Al2SbAsS6Se2 (P1)

This crystal was built from InPS3Se (P1) by replacing P by As, then replacing 50% of the As by Sb in an ordered pattern, then replacing In by Al.

The geometry is from HSE06 (VASP, 450 eV cutoff). Values from r2SCAN (VASP) and the machine-learned potential PET-MAD-S 1.6 follow a separate relaxation.

Computing times, on virtual CPUs of a shared Intel Xeon server
Method | k-points | One run
HSE06 (VASP) | 3×3×2 | not given
r2SCAN (VASP) | 4×4×3 | not given
r2SCAN+D3(BJ) (GPAW) | 4×4×3 | 6.8 min on 4 CPUs
TASK (GPAW) | 4×4×3 | 5.1 min on 2 CPUs
TPSSh (VASP) | 2×2×2 | not given
PET-MAD-S 1.6 | n/a | under 1 s on 1 CPU
One run is the wall time to compute the 12-atom cell from scratch, at fixed geometry with those k-points, plus any analysis of its bands, orbitals and charges, which differs between methods. Semilocal runs correct the energies, forces and stresses of HSE06 (VASP) for a coarse k-mesh, and a single run's time leaves them out.

Spin-orbit coupling is left out of the properties listed below, though the crystal holds Sb. The formation energy's elemental references include the S8 molecule. The HSE06 k-mesh is coarse, which can put its gap about 0.05 eV off.

Property | HSE06 | r2SCAN | PET-MAD-S 1.6
Band gap (eV) | 2.67 | 1.80 | n/a
Formation energy (eV/atom) | −0.476 | −0.521 | −0.533
Volume per atom (Å³) | 26.81 | 26.35 | 26.35
Bulk modulus (GPa) | n/a | n/a | 21
Harmonic-mean electron mass (m_e) | 0.823 | 0.786 | n/a

At 0 K, PET-MAD-S 1.6 finds no imaginary vibration in a supercell of 48 atoms.

The crystal is triclinic (P1). Its primitive cell in extended XYZ format, in Å:
12
Lattice="2.9221 -2.8548 4.6081 -2.9115 3.0859 4.6198 -5.8622 -5.9841 0.0071" pbc="T T T"
Sb -5.845 -2.912 2.362
As -2.906 0.204 6.899
S -1.345 -1.614 3.432
S -4.398 -4.436 8.234
S -1.538 -4.297 5.771
S -1.681 1.577 5.732
S -4.343 -4.215 3.615
S -1.545 -1.05 8.051
Se -4.243 -1.258 5.693
Se -4.419 -7.302 5.734
Al 2.855 -2.877 4.595
Al -2.826 -2.869 4.602